Crystal record: YCoGe (P63/mmc)

YCoGe was built from UCoGe (P63/mmc) by replacing U by Y.

Our DFT code relaxed the cell in PBEsol, with our DFT code's soft PAW datasets, plane waves to 420 eV, Gaussian smearing of 0.1 eV. That geometry also served for the hybrid HSE06 (our DFT code). A copy was also relaxed with the machine-learned potential MACE-MPA-0.

Computing times, on virtual CPUs of a shared AMD EPYC server
Method | k-points | One run
PBEsol (our DFT code) | 10×10×7 | 27 s on 1 CPU
r2SCAN (VASP) | 10×10×7 | not given
HSE06 (our DFT code) | 8×8×6 | 92 s on 8 CPUs
MACE-MPA-0 | n/a | under 1 s on 1 CPU
PBEsol+DMFT (w2dynamics) | 14×14×8 | not given
One run is the wall time to compute the 6-atom cell from scratch, at fixed geometry with those k-points, plus any analysis of its bands, orbitals and charges, which differs between methods. DMFT's k-points and times are for primitive cells, which can have fewer atoms, and one run covers its bands and all the iterations of its loop.

The cell's proportions changed by 29% as it relaxed. A machine-learned potential finds that this structure, once disturbed, distorts and gains at least 78 meV per atom. The properties listed below are for a state with no moment on Co. HSE06 tends to make a metal's bands too wide and its moments too large, so a GGA is often nearer to measurement. The density of states is a broadened average over interpolated bands, and can be 20% or more from the value at the Fermi level itself. A review of the runs doubts the density of states from HSE06 (our DFT code), as a missing or small moment may come from starting with too little spin, or none.

The crystal is hexagonal (P63/mmc). Its primitive cell in extended XYZ format, in Å:
6
Lattice="4.1286 0 0 -2.0643 3.5755 0 0 0 7.078" pbc="T T T"
Co 0 2.384 1.77
Co 2.064 1.192 5.309
Ge 2.064 1.192 1.77
Ge 0 2.384 5.309
Y 0 0 3.539
Y 0 0 0

Property | Method and value
Formation energy (eV/atom) | PBEsol gives −0.637, MACE-MPA-0 gives −0.602
Volume per atom (Å³) | PBEsol gives 17.41, MACE-MPA-0 gives 18.30
Bulk modulus (GPa) | PBEsol gives 107, MACE-MPA-0 gives 90
Density of states at E_F (states/eV per atom) | PBEsol gives 0.89, HSE06 gives 0.65
Shear modulus (GPa) | PBEsol gives 42, MACE-MPA-0 gives 42
Debye temperature from elasticity (K) | PBEsol gives 314, MACE-MPA-0 gives 316

It has no band gap in PBEsol. It has none in HSE06 either. OptPBE-vdW in the program VASP has no result, as it relaxes the parent to another structure. Dynamical mean-field theory (PBEsol+DMFT in w2dynamics; U = 7.3 eV and J = 0.88 eV on Co d) describes the paramagnet at 600 K. Such results depend on U and J. The paramagnet is a Fermi liquid. It has a mass enhancement of 1.4 and no large unscreened d moment.

At 0 K, PBEsol finds no imaginary vibration at the zone centre, though MACE-MPA-0 finds it unstable, with imaginary vibration in a supercell of 24 atoms (down to 74i cm⁻¹).